Relaxed structures: Ni4GeSi3

Biaxial strain was applied to Ni4GeSi3 in the (0001) plane. Positive strain is tensile. Indices refer to the conventional cell of the ordered crystal (R3). On the cubic axes of the simpler crystal in which Si and Ge aren't told apart, (0001) is of the type {111}. The atoms and the rest of the lattice relaxed, so that the only stress is the imposed one.

Ni4GeSi3 (R3), -3% biaxial strain in the (0001) plane, relaxed in PBEsol (VASP):
{"group": "R3", "cell": {"a": 6.172, "c": 8.183}, "sites": [["Ge", "3a", 0, 0, 0.1508], ["Ni", "3a", 0, 0, 0.8453], ["Ni", "9b", 0.1004, 0.6915, 0.0537], ["Si", "9b", 0.0418, 0.2668, 0.6143]]}

Ni4GeSi3 (R3), -1.5% biaxial strain in the (0001) plane, relaxed in PBEsol (VASP):
{"group": "R3", "cell": {"a": 6.268, "c": 8.032}, "sites": [["Ge", "3a", 0, 0, 0.1512], ["Ni", "3a", 0, 0, 0.8462], ["Ni", "9b", 0.0987, 0.6913, 0.053], ["Si", "9b", 0.041, 0.2669, 0.6145]]}

Ni4GeSi3 (R3), +1.5% biaxial strain in the (0001) plane, relaxed in PBEsol (VASP):
{"group": "R3", "cell": {"a": 6.459, "c": 7.772}, "sites": [["Ge", "3a", 0, 0, 0.8456], ["Ni", "3a", 0, 0, 0.1534], ["Ni", "9b", 0.0239, 0.7596, 0.6148], ["Si", "9b", 0.1044, 0.3985, 0.0522]]}

Ni4GeSi3 (R3), +3% biaxial strain in the (0001) plane, relaxed in PBEsol (VASP):
{"group": "R3", "cell": {"a": 6.554, "c": 7.638}, "sites": [["Ge", "3a", 0, 0, 0.8421], ["Ni", "3a", 0, 0, 0.1536], ["Ni", "9b", 0.0238, 0.7543, 0.6151], ["Si", "9b", 0.1019, 0.3973, 0.0529]]}

Ni4GeSi3 (R3), +3% biaxial strain in the (0001) plane, other dimensions held, relaxed in PBEsol (VASP):
{"group": "R3", "cell": {"a": 6.554, "c": 7.899}, "sites": [["Ge", "3a", 0, 0, 0.8453], ["Ni", "3a", 0, 0, 0.1524], ["Ni", "9b", 0.0197, 0.7575, 0.615], ["Si", "9b", 0.1059, 0.3987, 0.0524]]}
